Relaxed structures: SbAgSn2Al2

Hydrostatic pressure was applied to SbAgSn2Al2. The atoms and the lattice relaxed at each pressure.

SbAgSn2Al2 (P-6m2), unstable to distortion according to a learned potential, relaxed in PBE (VASP):
{"group": "P-6m2", "cell": {"a": 4.981, "c": 6.438}, "sites": [["Ag", "1b", 0, 0, 0.5], ["Al", "1a", 0, 0, 0], ["Al", "1d", "1/3", "2/3", 0.5], ["Sb", "1c", "1/3", "2/3", 0], ["Sn", "2i", "2/3", "1/3", 0.2663]]}

SbAgSn2Al2 (P-6m2), unstable to distortion according to a learned potential, relaxed in PBE+D3 (CP2K):
{"group": "P-6m2", "cell": {"a": 4.949, "c": 6.411}, "sites": [["Ag", "1b", 0, 0, 0.5], ["Al", "1a", 0, 0, 0], ["Al", "1d", "1/3", "2/3", 0.5], ["Sb", "1c", "1/3", "2/3", 0], ["Sn", "2i", "2/3", "1/3", 0.266]]}

SbAgSn2Al2 (P-6m2), at 1.5 GPa, relaxed in PBE (VASP):
{"group": "P-6m2", "cell": {"a": 4.943, "c": 6.372}, "sites": [["Ag", "1b", 0, 0, 0.5], ["Al", "1a", 0, 0, 0], ["Al", "1d", "1/3", "2/3", 0.5], ["Sb", "1c", "1/3", "2/3", 0], ["Sn", "2i", "2/3", "1/3", 0.2656]]}

SbAgSn2Al2 (P-6m2), at 1.5 GPa, relaxed in PBE+D3 (CP2K):
{"group": "P-6m2", "cell": {"a": 4.913, "c": 6.348}, "sites": [["Ag", "1b", 0, 0, 0.5], ["Al", "1a", 0, 0, 0], ["Al", "1d", "1/3", "2/3", 0.5], ["Sb", "1c", "1/3", "2/3", 0], ["Sn", "2i", "2/3", "1/3", 0.2654]]}

SbAgSn2Al2 (P-6m2), at 3 GPa, relaxed in PBE (VASP):
{"group": "P-6m2", "cell": {"a": 4.909, "c": 6.317}, "sites": [["Ag", "1b", 0, 0, 0.5], ["Al", "1a", 0, 0, 0], ["Al", "1d", "1/3", "2/3", 0.5], ["Sb", "1c", "1/3", "2/3", 0], ["Sn", "2i", "2/3", "1/3", 0.265]]}

SbAgSn2Al2 (P-6m2), at 3 GPa, relaxed in PBE+D3 (CP2K):
{"group": "P-6m2", "cell": {"a": 4.88, "c": 6.294}, "sites": [["Ag", "1b", 0, 0, 0.5], ["Al", "1a", 0, 0, 0], ["Al", "1d", "1/3", "2/3", 0.5], ["Sb", "1c", "1/3", "2/3", 0], ["Sn", "2i", "2/3", "1/3", 0.2649]]}

SbAgSn2Al2 (P-6m2), at 6 GPa, relaxed in PBE (VASP):
{"group": "P-6m2", "cell": {"a": 4.851, "c": 6.223}, "sites": [["Ag", "1b", 0, 0, 0.5], ["Al", "1a", 0, 0, 0], ["Al", "1d", "1/3", "2/3", 0.5], ["Sb", "1c", "1/3", "2/3", 0], ["Sn", "2i", "2/3", "1/3", 0.264]]}

SbAgSn2Al2 (P-6m2), at 6 GPa, relaxed in PBE+D3 (CP2K):
{"group": "P-6m2", "cell": {"a": 4.824, "c": 6.202}, "sites": [["Ag", "1b", 0, 0, 0.5], ["Al", "1a", 0, 0, 0], ["Al", "1d", "1/3", "2/3", 0.5], ["Sb", "1c", "1/3", "2/3", 0], ["Sn", "2i", "2/3", "1/3", 0.264]]}
